Relaxed structures: ScIn3GaN5

Biaxial strain was applied to ScIn3GaN5 in the (0001) plane. Positive strain is tensile. Indices refer to the conventional cell of the ordered crystal (R3m). The atoms and the rest of the lattice relaxed, so that the only stress is the imposed one.

ScIn3GaN5 (R3m), relaxed in HISS:
{"group": "R3m", "cell": {"a": 3.421, "c": 41.892}, "sites": [["Ga", "3a", 0, 0, 0.799], ["In", "3a", 0, 0, 0.1974], ["In", "3a", 0, 0, 0.4019], ["In", "3a", 0, 0, 0.5998], ["N", "3a", 0, 0, 0.146], ["N", "3a", 0, 0, 0.3507], ["N", "3a", 0, 0, 0.5489], ["N", "3a", 0, 0, 0.7533], ["N", "3a", 0, 0, 0.9516], ["Sc", "3a", 0, 0, 0.0013]]}

ScIn3GaN5 (R3m), -0.75% biaxial strain in the (0001) plane, relaxed in HSE06:
{"group": "R3m", "cell": {"a": 3.417, "c": 42.341}, "sites": [["Ga", "3a", 0, 0, 0.2011], ["In", "3a", 0, 0, 0.4002], ["In", "3a", 0, 0, 0.5984], ["In", "3a", 0, 0, 0.8028], ["N", "3a", 0, 0, 0.0479], ["N", "3a", 0, 0, 0.2466], ["N", "3a", 0, 0, 0.4509], ["N", "3a", 0, 0, 0.6494], ["N", "3a", 0, 0, 0.8541], ["Sc", "3a", 0, 0, 0.9987]]}

ScIn3GaN5 (R3m), -0.75% biaxial strain in the (0001) plane, relaxed in PBEsol:
{"group": "R3m", "cell": {"a": 3.414, "c": 42.317}, "sites": [["Ga", "3a", 0, 0, 0.2011], ["In", "3a", 0, 0, 0.4001], ["In", "3a", 0, 0, 0.5986], ["In", "3a", 0, 0, 0.8029], ["N", "3a", 0, 0, 0.0476], ["N", "3a", 0, 0, 0.2466], ["N", "3a", 0, 0, 0.4507], ["N", "3a", 0, 0, 0.6496], ["N", "3a", 0, 0, 0.8542], ["Sc", "3a", 0, 0, 0.9986]]}

ScIn3GaN5 (R3m), -0.75% biaxial strain in the (0001) plane, relaxed in r2SCAN:
{"group": "R3m", "cell": {"a": 3.424, "c": 42.451}, "sites": [["Ga", "3a", 0, 0, 0.7989], ["In", "3a", 0, 0, 0.1971], ["In", "3a", 0, 0, 0.4016], ["In", "3a", 0, 0, 0.5998], ["N", "3a", 0, 0, 0.1457], ["N", "3a", 0, 0, 0.3506], ["N", "3a", 0, 0, 0.5491], ["N", "3a", 0, 0, 0.7536], ["N", "3a", 0, 0, 0.9522], ["Sc", "3a", 0, 0, 0.0014]]}

ScIn3GaN5 (R3m), -0.75% biaxial strain in the (0001) plane, relaxed in HISS:
{"group": "R3m", "cell": {"a": 3.396, "c": 42.084}, "sites": [["Ga", "3a", 0, 0, 0.2011], ["In", "3a", 0, 0, 0.4004], ["In", "3a", 0, 0, 0.5982], ["In", "3a", 0, 0, 0.8028], ["N", "3a", 0, 0, 0.0482], ["N", "3a", 0, 0, 0.2465], ["N", "3a", 0, 0, 0.451], ["N", "3a", 0, 0, 0.6491], ["N", "3a", 0, 0, 0.854], ["Sc", "3a", 0, 0, 0.9988]]}

ScIn3GaN5 (R3m), -1.5% biaxial strain in the (0001) plane, relaxed in HSE06:
{"group": "R3m", "cell": {"a": 3.391, "c": 42.54}, "sites": [["Ga", "3a", 0, 0, 0.7988], ["In", "3a", 0, 0, 0.197], ["In", "3a", 0, 0, 0.4015], ["In", "3a", 0, 0, 0.5996], ["N", "3a", 0, 0, 0.146], ["N", "3a", 0, 0, 0.3508], ["N", "3a", 0, 0, 0.5493], ["N", "3a", 0, 0, 0.7536], ["N", "3a", 0, 0, 0.9522], ["Sc", "3a", 0, 0, 0.0012]]}

ScIn3GaN5 (R3m), -1.5% biaxial strain in the (0001) plane, relaxed in PBEsol:
{"group": "R3m", "cell": {"a": 3.389, "c": 42.53}, "sites": [["Ga", "3a", 0, 0, 0.7989], ["In", "3a", 0, 0, 0.1969], ["In", "3a", 0, 0, 0.4012], ["In", "3a", 0, 0, 0.5997], ["N", "3a", 0, 0, 0.1459], ["N", "3a", 0, 0, 0.3506], ["N", "3a", 0, 0, 0.5494], ["N", "3a", 0, 0, 0.7536], ["N", "3a", 0, 0, 0.9525], ["Sc", "3a", 0, 0, 0.0013]]}

ScIn3GaN5 (R3m), -1.5% biaxial strain in the (0001) plane, relaxed in r2SCAN:
{"group": "R3m", "cell": {"a": 3.398, "c": 42.658}, "sites": [["Ga", "3a", 0, 0, 0.2012], ["In", "3a", 0, 0, 0.4004], ["In", "3a", 0, 0, 0.5985], ["In", "3a", 0, 0, 0.8031], ["N", "3a", 0, 0, 0.0476], ["N", "3a", 0, 0, 0.2462], ["N", "3a", 0, 0, 0.4507], ["N", "3a", 0, 0, 0.6492], ["N", "3a", 0, 0, 0.8542], ["Sc", "3a", 0, 0, 0.9988]]}

ScIn3GaN5 (R3m), -1.5% biaxial strain in the (0001) plane, relaxed in HISS:
{"group": "R3m", "cell": {"a": 3.37, "c": 42.28}, "sites": [["Ga", "3a", 0, 0, 0.7989], ["In", "3a", 0, 0, 0.197], ["In", "3a", 0, 0, 0.4017], ["In", "3a", 0, 0, 0.5994], ["N", "3a", 0, 0, 0.1461], ["N", "3a", 0, 0, 0.3511], ["N", "3a", 0, 0, 0.5491], ["N", "3a", 0, 0, 0.7537], ["N", "3a", 0, 0, 0.9519], ["Sc", "3a", 0, 0, 0.0011]]}

ScIn3GaN5 (R3m), -2.25% biaxial strain in the (0001) plane, relaxed in HSE06:
{"group": "R3m", "cell": {"a": 3.365, "c": 42.74}, "sites": [["Ga", "3a", 0, 0, 0.7988], ["In", "3a", 0, 0, 0.1968], ["In", "3a", 0, 0, 0.4014], ["In", "3a", 0, 0, 0.5994], ["N", "3a", 0, 0, 0.1461], ["N", "3a", 0, 0, 0.351], ["N", "3a", 0, 0, 0.5494], ["N", "3a", 0, 0, 0.7538], ["N", "3a", 0, 0, 0.9524], ["Sc", "3a", 0, 0, 0.0011]]}

ScIn3GaN5 (R3m), -2.25% biaxial strain in the (0001) plane, relaxed in PBEsol:
{"group": "R3m", "cell": {"a": 3.363, "c": 42.744}, "sites": [["Ga", "3a", 0, 0, 0.7988], ["In", "3a", 0, 0, 0.1967], ["In", "3a", 0, 0, 0.4011], ["In", "3a", 0, 0, 0.5995], ["N", "3a", 0, 0, 0.1459], ["N", "3a", 0, 0, 0.3508], ["N", "3a", 0, 0, 0.5495], ["N", "3a", 0, 0, 0.7539], ["N", "3a", 0, 0, 0.9527], ["Sc", "3a", 0, 0, 0.0011]]}

ScIn3GaN5 (R3m), -2.25% biaxial strain in the (0001) plane, relaxed in r2SCAN:
{"group": "R3m", "cell": {"a": 3.372, "c": 42.864}, "sites": [["Ga", "3a", 0, 0, 0.7988], ["In", "3a", 0, 0, 0.1966], ["In", "3a", 0, 0, 0.4013], ["In", "3a", 0, 0, 0.5994], ["N", "3a", 0, 0, 0.1459], ["N", "3a", 0, 0, 0.351], ["N", "3a", 0, 0, 0.5494], ["N", "3a", 0, 0, 0.754], ["N", "3a", 0, 0, 0.9525], ["Sc", "3a", 0, 0, 0.0011]]}

ScIn3GaN5 (R3m), -2.25% biaxial strain in the (0001) plane, relaxed in HISS:
{"group": "R3m", "cell": {"a": 3.344, "c": 42.475}, "sites": [["Ga", "3a", 0, 0, 0.2012], ["In", "3a", 0, 0, 0.4008], ["In", "3a", 0, 0, 0.5984], ["In", "3a", 0, 0, 0.8032], ["N", "3a", 0, 0, 0.048], ["N", "3a", 0, 0, 0.2461], ["N", "3a", 0, 0, 0.4508], ["N", "3a", 0, 0, 0.6487], ["N", "3a", 0, 0, 0.8538], ["Sc", "3a", 0, 0, 0.999]]}

ScIn3GaN5 (R3m), -2.25% biaxial strain in the (0001) plane, other dimensions held, relaxed in HSE06:
{"group": "R3m", "cell": {"a": 3.365, "c": 42.144}, "sites": [["Ga", "3a", 0, 0, 0.7989], ["In", "3a", 0, 0, 0.1969], ["In", "3a", 0, 0, 0.4014], ["In", "3a", 0, 0, 0.5996], ["N", "3a", 0, 0, 0.1459], ["N", "3a", 0, 0, 0.3508], ["N", "3a", 0, 0, 0.5493], ["N", "3a", 0, 0, 0.7537], ["N", "3a", 0, 0, 0.9522], ["Sc", "3a", 0, 0, 0.0012]]}

ScIn3GaN5 (R3m), -2.25% biaxial strain in the (0001) plane, other dimensions held, relaxed in PBEsol:
{"group": "R3m", "cell": {"a": 3.363, "c": 42.105}, "sites": [["Ga", "3a", 0, 0, 0.799], ["In", "3a", 0, 0, 0.1969], ["In", "3a", 0, 0, 0.4012], ["In", "3a", 0, 0, 0.5997], ["N", "3a", 0, 0, 0.1458], ["N", "3a", 0, 0, 0.3506], ["N", "3a", 0, 0, 0.5494], ["N", "3a", 0, 0, 0.7537], ["N", "3a", 0, 0, 0.9525], ["Sc", "3a", 0, 0, 0.0013]]}

ScIn3GaN5 (R3m), -2.25% biaxial strain in the (0001) plane, other dimensions held, relaxed in r2SCAN:
{"group": "R3m", "cell": {"a": 3.372, "c": 42.247}, "sites": [["Ga", "3a", 0, 0, 0.7989], ["In", "3a", 0, 0, 0.1968], ["In", "3a", 0, 0, 0.4014], ["In", "3a", 0, 0, 0.5996], ["N", "3a", 0, 0, 0.1458], ["N", "3a", 0, 0, 0.3508], ["N", "3a", 0, 0, 0.5493], ["N", "3a", 0, 0, 0.7538], ["N", "3a", 0, 0, 0.9524], ["Sc", "3a", 0, 0, 0.0013]]}

ScIn3GaN5 (R3m), -2.25% biaxial strain in the (0001) plane, other dimensions held, relaxed in HISS:
{"group": "R3m", "cell": {"a": 3.344, "c": 41.892}, "sites": [["Ga", "3a", 0, 0, 0.201], ["In", "3a", 0, 0, 0.4006], ["In", "3a", 0, 0, 0.5984], ["In", "3a", 0, 0, 0.8031], ["N", "3a", 0, 0, 0.0481], ["N", "3a", 0, 0, 0.2463], ["N", "3a", 0, 0, 0.4508], ["N", "3a", 0, 0, 0.6489], ["N", "3a", 0, 0, 0.8539], ["Sc", "3a", 0, 0, 0.9989]]}
